Relaxed structures: NbW2Mo4

Films of NbW2Mo4 with (100) faces were cut to different thicknesses. Each has the bulk's composition, and bare surfaces. The in-plane lattice was held at the bulk's, and all atoms relaxed.

The (100) surface of NbW2Mo4 (I4mm), 4.7 Å film, relaxed in r2SCAN:
21
Lattice="22.2846 0 0 0 3.1724 0 0 0 16.1528" pbc="T T F"
Nb 14.444 1.586 6.529
Mo 1.137 1.586 6.594
W 8.347 1.586 6.622
Mo 11.214 1.586 6.606
Mo 17.412 1.586 6.565
Mo 20.594 1.586 6.594
W 4.837 1.586 6.934
Nb 2.81 0 8.076
Mo 6.758 0 8.076
Mo 9.786 0 8.076
Mo 12.826 0 8.076
W 15.966 0 8.076
W 18.986 0 8.076
Mo 22.03 0 8.076
W 4.837 1.586 9.219
W 8.347 1.586 9.531
Mo 11.214 1.586 9.547
Mo 1.137 1.586 9.558
Nb 14.444 1.586 9.623
Mo 17.412 1.586 9.587
Mo 20.594 1.586 9.559

The (100) surface of NbW2Mo4 (I4mm), 4.7 Å film, relaxed in PBEsol:
21
Lattice="22.1306 0 0 0 3.1528 0 0 0 16.1528" pbc="T T F"
Nb 14.313 1.576 6.531
Mo 1.157 1.576 6.607
W 8.261 1.576 6.623
Mo 11.189 1.576 6.611
Mo 17.31 1.576 6.575
Mo 20.416 1.576 6.599
W 4.799 1.576 6.933
Nb 2.779 0 8.076
Mo 6.721 0 8.076
Mo 9.726 0 8.076
Mo 12.746 0 8.076
W 15.849 0 8.076
W 18.853 0 8.076
Mo 21.874 0 8.076
W 4.799 1.576 9.22
Mo 1.157 1.576 9.545
W 8.261 1.576 9.529
Mo 11.189 1.576 9.542
Nb 14.313 1.576 9.622
Mo 17.31 1.576 9.578
Mo 20.416 1.576 9.554

The (100) surface of NbW2Mo4 (I4mm), 6.3 Å film, relaxed in r2SCAN (doubtful: the cells may differ in a second way, such as a distortion that only some of them made, so their differences needn't come from the stated change):
28
Lattice="22.2846 0 0 0 3.1724 0 0 0 17.7292" pbc="T T F"
Mo 1.259 1.586 6.359
W 5.1 1.586 6.392
Nb 14.326 1.586 6.603
Mo 20.432 1.586 6.665
W 8.212 1.586 6.75
Mo 11.629 1.586 6.847
Mo 17.057 1.586 6.789
Nb 3.183 0 7.61
Mo 22.245 0 7.798
Mo 6.409 0 7.863
W 19.016 0 8.023
Mo 9.63 0 8.079
W 15.87 0 8.34
Mo 12.768 0 8.365
Mo 1.626 1.586 9.364
W 4.727 1.586 9.39
Mo 20.772 1.586 9.65
W 7.874 1.586 9.706
Mo 11.103 1.586 9.931
Mo 17.551 1.586 9.866
Nb 14.325 1.586 10.119
Mo 0.487 0 10.882
Mo 5.914 0 10.941
W 19.354 0 10.979
Nb 3.183 0 11.126
Mo 9.29 0 11.064
W 16.242 0 11.337
Mo 12.402 0 11.37

The (100) surface of NbW2Mo4 (I4mm), 6.3 Å film, relaxed in PBEsol (doubtful: the cells may differ in a second way, such as a distortion that only some of them made, so their differences needn't come from the stated change):
28
Lattice="22.1306 0 0 0 3.1528 0 0 0 17.7292" pbc="T T F"
Mo 1.27 1.576 6.374
W 5.056 1.576 6.394
Nb 14.225 1.576 6.623
W 8.157 1.576 6.74
Mo 20.287 1.576 6.671
Mo 16.954 1.576 6.807
Mo 11.532 1.576 6.865
Nb 3.156 0 7.615
Mo 22.085 0 7.808
Mo 6.368 0 7.863
W 18.881 0 8.043
Mo 9.571 0 8.087
Mo 12.685 0 8.385
W 15.752 0 8.361
Mo 1.62 1.576 9.344
W 4.687 1.576 9.368
Mo 20.637 1.576 9.642
W 7.816 1.576 9.686
Mo 11.02 1.576 9.921
Mo 17.433 1.576 9.866
Nb 14.221 1.576 10.114
Mo 0.467 0 10.864
Mo 5.888 0 10.922
W 19.222 0 10.989
Nb 3.16 0 11.106
Mo 9.222 0 11.058
W 16.121 0 11.335
Mo 12.335 0 11.355

The (100) surface of NbW2Mo4 (I4mm), 7.9 Å film, relaxed in r2SCAN:
35
Lattice="22.2846 0 0 0 3.1724 0 0 0 19.3055" pbc="T T F"
Nb 14.317 1.586 6.534
Mo 1.273 1.586 6.605
W 5.134 1.586 6.581
W 7.766 1.586 6.601
Mo 17.5 1.586 6.643
Mo 20.812 1.586 6.619
Mo 11.153 1.586 6.678
Nb 3.17 0 7.97
Mo 9.563 0 8.021
Mo 12.703 0 8.031
W 15.969 0 8.036
W 19.108 0 8.024
Mo 6.404 0 8.141
Mo 22.256 0 8.113
Mo 1.588 1.586 9.653
W 4.76 1.586 9.653
W 8.036 1.586 9.653
Mo 11.138 1.586 9.653
Nb 14.319 1.586 9.653
Mo 17.518 1.586 9.653
Mo 20.649 1.586 9.653
Mo 6.404 0 11.164
Mo 22.256 0 11.192
Nb 3.17 0 11.335
Mo 9.563 0 11.285
Mo 12.703 0 11.274
W 15.969 0 11.27
W 19.108 0 11.281
Mo 11.153 1.586 12.627
Mo 1.273 1.586 12.701
W 5.134 1.586 12.725
W 7.766 1.586 12.705
Mo 17.5 1.586 12.663
Mo 20.812 1.586 12.687
Nb 14.317 1.586 12.772

The (100) surface of NbW2Mo4 (I4mm), 7.9 Å film, relaxed in PBEsol:
35
Lattice="22.1306 0 0 0 3.1528 0 0 0 19.3055" pbc="T T F"
Nb 14.183 1.576 6.547
Mo 1.342 1.576 6.645
W 5.069 1.576 6.614
W 7.773 1.576 6.631
Mo 11.079 1.576 6.678
Mo 17.386 1.576 6.654
Mo 20.605 1.576 6.653
Nb 3.146 0 7.975
Mo 9.492 0 8.031
Mo 12.612 0 8.048
W 15.849 0 8.039
W 18.978 0 8.043
Mo 6.354 0 8.143
Mo 22.11 0 8.104
Mo 1.579 1.576 9.653
W 4.717 1.576 9.653
W 7.976 1.576 9.653
Mo 11.06 1.576 9.653
Nb 14.221 1.576 9.653
Mo 17.387 1.576 9.653
Mo 20.521 1.576 9.653
Mo 6.354 0 11.162
Mo 22.11 0 11.201
Nb 3.146 0 11.33
Mo 9.492 0 11.274
Mo 12.612 0 11.258
W 15.849 0 11.267
W 18.978 0 11.263
Mo 11.079 1.576 12.628
Mo 1.342 1.576 12.66
W 5.069 1.576 12.692
W 7.773 1.576 12.674
Mo 17.386 1.576 12.652
Mo 20.605 1.576 12.652
Nb 14.183 1.576 12.759
